Computed properties of W2VCo2Si4 (P3m1)

This crystal was derived from W2RuNi2Si4 (P3m1; itself made from NiSi2 by substitution) by replacing Ni by Co, then replacing Ru by V.

Structure relaxed by r2SCAN in our DFT code. Relaxed separately: the hybrid HSE06 (our DFT code) and PBEsol (our DFT code).

Computing times, on virtual CPUs of a shared AMD EPYC server
Method | k-points | One run
r2SCAN (our DFT code) | 10×10×4 | 67 s on 1 CPU
PBEsol (our DFT code) | 10×10×4 | 45 s on 1 CPU
SCAN (VASP) | 10×10×4 | not given
TASK (VASP) | 10×10×4 | not given
HSE06 (our DFT code) | 10×10×4 | 57 s on 8 CPUs
One run is the wall time to compute the 9-atom cell from scratch, at fixed geometry with those k-points, plus any analysis of its bands, orbitals and charges, which differs between methods.

A machine-learned potential finds that this structure, once disturbed, distorts and gains at least 33 meV per atom. r2SCAN: This metal's shear constants change too much with the k-mesh or smearing to give. The properties listed below are for a state with no moment on Co. HSE06 tends to make a metal's bands too wide and its moments too large, so a GGA is often nearer to measurement. The density of states is a broadened average over interpolated bands, and can be 20% or more from the value at the Fermi level itself.

data_W2VCo2Si4
_symmetry_space_group_name_H-M 'P3m1'
_symmetry_Int_Tables_number 156
_cell_length_a 3.954
_cell_length_b 3.954
_cell_length_c 9.574
_cell_angle_alpha 90
_cell_angle_beta 90
_cell_angle_gamma 120
loop_
_atom_site_label
_atom_site_fract_x
_atom_site_fract_y
_atom_site_fract_z
Si1 0.6667 0.3333 0.9274
Si2 0 0 0.7272
Si3 0.3333 0.6667 0.5905
Si4 0 0 0.25
Co1 0.6667 0.3333 0.6607
Co2 0.3333 0.6667 0.3486
V1 0 0 0.984
W1 0.6667 0.3333 0.4213
W2 0.3333 0.6667 0.0902

Property | Method and value
Formation energy (eV/atom) | r2SCAN gives −0.040, HSE06 gives 0.035, PBEsol gives −0.139
Volume per atom (Å³) | r2SCAN gives 14.41, HSE06 gives 14.27, PBEsol gives 14.22
Density of states at E_F (states/eV per atom) | r2SCAN gives 0.26, HSE06 gives 0.17, PBEsol gives 0.32
Highest phonon at Γ (cm⁻¹) | PBEsol gives 418

It has no band gap in r2SCAN. It has none in HSE06 either.

At 0 K, r2SCAN finds it unstable against strain.